Relaxed structures: NiAuIn

In NiAuIn, every Au atom was replaced by Cu or Ag. Each began in the structure of NiAuIn, and the atoms and the lattice relaxed within its symmetry.

NiAuIn (F-43m), relaxed in PBEsol (our DFT code):
{"group": "F-43m", "cell": {"a": 5.97}, "sites": [["Au", "4c", 0.25, 0.25, 0.25], ["In", "4d", 0.25, 0.25, 0.75], ["Ni", "4a", 0, 0, 0]]}

NiAuIn (F-43m), relaxed in WC (Quantum ESPRESSO):
{"group": "F-43m", "cell": {"a": 5.976}, "sites": [["Au", "4c", 0.25, 0.25, 0.25], ["In", "4d", 0.25, 0.25, 0.75], ["Ni", "4a", 0, 0, 0]]}

NiAuIn (F-43m), relaxed in TM (VASP):
{"group": "F-43m", "cell": {"a": 5.973}, "sites": [["Au", "4c", 0.25, 0.25, 0.25], ["In", "4d", 0.25, 0.25, 0.75], ["Ni", "4a", 0, 0, 0]]}

NiAuIn (F-43m), relaxed in MS2 (GPAW):
{"group": "F-43m", "cell": {"a": 5.965}, "sites": [["Au", "4c", 0.25, 0.25, 0.25], ["In", "4d", 0.25, 0.25, 0.75], ["Ni", "4a", 0, 0, 0]]}

NiAuIn (F-43m), relaxed in HSE06 (our DFT code):
{"group": "F-43m", "cell": {"a": 6.022}, "sites": [["Au", "4c", 0.25, 0.25, 0.25], ["In", "4d", 0.25, 0.25, 0.75], ["Ni", "4a", 0, 0, 0]]}

NiAuIn (F-43m), relaxed in optB88-vdW (SIESTA):
{"group": "F-43m", "cell": {"a": 6.044}, "sites": [["Au", "4c", 0.25, 0.25, 0.25], ["In", "4d", 0.25, 0.25, 0.75], ["Ni", "4a", 0, 0, 0]]}

NiCuIn (F-43m), relaxed in PBEsol (our DFT code):
{"group": "F-43m", "cell": {"a": 5.774}, "sites": [["Cu", "4c", 0.25, 0.25, 0.25], ["In", "4d", 0.25, 0.25, 0.75], ["Ni", "4a", 0, 0, 0]]}

NiCuIn (F-43m), relaxed in WC (Quantum ESPRESSO):
{"group": "F-43m", "cell": {"a": 5.77}, "sites": [["Cu", "4c", 0.25, 0.25, 0.25], ["In", "4d", 0.25, 0.25, 0.75], ["Ni", "4a", 0, 0, 0]]}

NiCuIn (F-43m), relaxed in TM (VASP):
{"group": "F-43m", "cell": {"a": 5.765}, "sites": [["Cu", "4c", 0.25, 0.25, 0.25], ["In", "4d", 0.25, 0.25, 0.75], ["Ni", "4a", 0, 0, 0]]}

NiCuIn (F-43m), relaxed in MS2 (GPAW):
{"group": "F-43m", "cell": {"a": 5.762}, "sites": [["Cu", "4c", 0.25, 0.25, 0.25], ["In", "4d", 0.25, 0.25, 0.75], ["Ni", "4a", 0, 0, 0]]}

NiCuIn (F-43m), relaxed in HSE06 (our DFT code):
{"group": "F-43m", "cell": {"a": 5.845}, "sites": [["Cu", "4c", 0.25, 0.25, 0.25], ["In", "4d", 0.25, 0.25, 0.75], ["Ni", "4a", 0, 0, 0]]}

NiCuIn (F-43m), relaxed in optB88-vdW (SIESTA):
{"group": "F-43m", "cell": {"a": 5.844}, "sites": [["Cu", "4c", 0.25, 0.25, 0.25], ["In", "4d", 0.25, 0.25, 0.75], ["Ni", "4a", 0, 0, 0]]}

NiAgIn (F-43m), relaxed in PBEsol (our DFT code):
{"group": "F-43m", "cell": {"a": 5.987}, "sites": [["Ag", "4c", 0.25, 0.25, 0.25], ["In", "4d", 0.25, 0.25, 0.75], ["Ni", "4a", 0, 0, 0]]}

NiAgIn (F-43m), relaxed in WC (Quantum ESPRESSO):
{"group": "F-43m", "cell": {"a": 5.991}, "sites": [["Ag", "4c", 0.25, 0.25, 0.25], ["In", "4d", 0.25, 0.25, 0.75], ["Ni", "4a", 0, 0, 0]]}

NiAgIn (F-43m), relaxed in TM (VASP):
{"group": "F-43m", "cell": {"a": 5.988}, "sites": [["Ag", "4c", 0.25, 0.25, 0.25], ["In", "4d", 0.25, 0.25, 0.75], ["Ni", "4a", 0, 0, 0]]}

NiAgIn (F-43m), relaxed in MS2 (GPAW):
{"group": "F-43m", "cell": {"a": 5.981}, "sites": [["Ag", "4c", 0.25, 0.25, 0.25], ["In", "4d", 0.25, 0.25, 0.75], ["Ni", "4a", 0, 0, 0]]}

NiAgIn (F-43m), relaxed in HSE06 (our DFT code):
{"group": "F-43m", "cell": {"a": 6.06}, "sites": [["Ag", "4c", 0.25, 0.25, 0.25], ["In", "4d", 0.25, 0.25, 0.75], ["Ni", "4a", 0, 0, 0]]}

NiAgIn (F-43m), relaxed in optB88-vdW (SIESTA):
{"group": "F-43m", "cell": {"a": 6.066}, "sites": [["Ag", "4c", 0.25, 0.25, 0.25], ["In", "4d", 0.25, 0.25, 0.75], ["Ni", "4a", 0, 0, 0]]}

NiCuIn (F-43m), held on the lattice of NiAuIn, spin-polarized, relaxed in r2SCAN (our DFT code):
{"group": "F-43m", "cell": {"a": 6.007}, "sites": [["Cu", "4c", 0.25, 0.25, 0.25], ["In", "4d", 0.25, 0.25, 0.75], ["Ni", "4a", 0, 0, 0]]}

NiCuIn (F-43m), held on the lattice of NiAuIn, spin-polarized, relaxed in PBEsol (our DFT code):
{"group": "F-43m", "cell": {"a": 5.97}, "sites": [["Cu", "4c", 0.25, 0.25, 0.25], ["In", "4d", 0.25, 0.25, 0.75], ["Ni", "4a", 0, 0, 0]]}

NiCuIn (F-43m), held on the lattice of NiAuIn, spin-polarized, relaxed in WC (Quantum ESPRESSO):
{"group": "F-43m", "cell": {"a": 5.976}, "sites": [["Cu", "4c", 0.25, 0.25, 0.25], ["In", "4d", 0.25, 0.25, 0.75], ["Ni", "4a", 0, 0, 0]]}

NiCuIn (F-43m), held on the lattice of NiAuIn, spin-polarized, relaxed in TM (VASP):
{"group": "F-43m", "cell": {"a": 5.971}, "sites": [["Cu", "4c", 0.25, 0.25, 0.25], ["In", "4d", 0.25, 0.25, 0.75], ["Ni", "4a", 0, 0, 0]]}

NiCuIn (F-43m), held on the lattice of NiAuIn, spin-polarized, relaxed in MS2 (GPAW):
{"group": "F-43m", "cell": {"a": 5.966}, "sites": [["Cu", "4c", 0.25, 0.25, 0.25], ["In", "4d", 0.25, 0.25, 0.75], ["Ni", "4a", 0, 0, 0]]}

NiCuIn (F-43m), held on the lattice of NiAuIn, spin-polarized, relaxed in optB88-vdW (SIESTA):
{"group": "F-43m", "cell": {"a": 6.044}, "sites": [["Cu", "4c", 0.25, 0.25, 0.25], ["In", "4d", 0.25, 0.25, 0.75], ["Ni", "4a", 0, 0, 0]]}
